Relaxed structures: In2Bi

One point defect at a time was put into In2Bi: In vacancy (11-fold site); Bi-on-In antisite (14-fold site). The perfect cell has 27 atoms. Its lattice was held, and the atoms relaxed.

A neutral In vacancy (11-fold site) in In2Bi (P-6m2), 27-atom cell, relaxed in PBEsol (GPAW):
{"group": "P-62m", "cell": {"a": 9.48, "c": 9.642}, "sites": [["Bi", "3f", 0, 0.702, 0], ["Bi", "6i", 0, 0.6852, 0.3347], ["In", "2c", "1/3", "2/3", 0], ["In", "2e", 0, 0, 0.188], ["In", "3g", 0, 0.3384, 0.5], ["In", "4h", "1/3", "2/3", 0.3345], ["In", "6i", 0, 0.3611, 0.1653]]}

A neutral Bi-on-In antisite (14-fold site) in In2Bi (P-6m2), 27-atom cell, relaxed in PBEsol (GPAW):
{"group": "P-62m", "cell": {"a": 9.48, "c": 9.642}, "sites": [["Bi", "1a", 0, 0, 0], ["Bi", "3g", 0, 0.3368, 0.5], ["Bi", "6i", 0, 0.3332, 0.1664], ["In", "2c", "1/3", "2/3", 0], ["In", "2e", 0, 0, 0.3361], ["In", "3g", 0, 0.6701, 0.5], ["In", "4h", "1/3", "2/3", 0.3328], ["In", "6i", 0, 0.6671, 0.165]]}
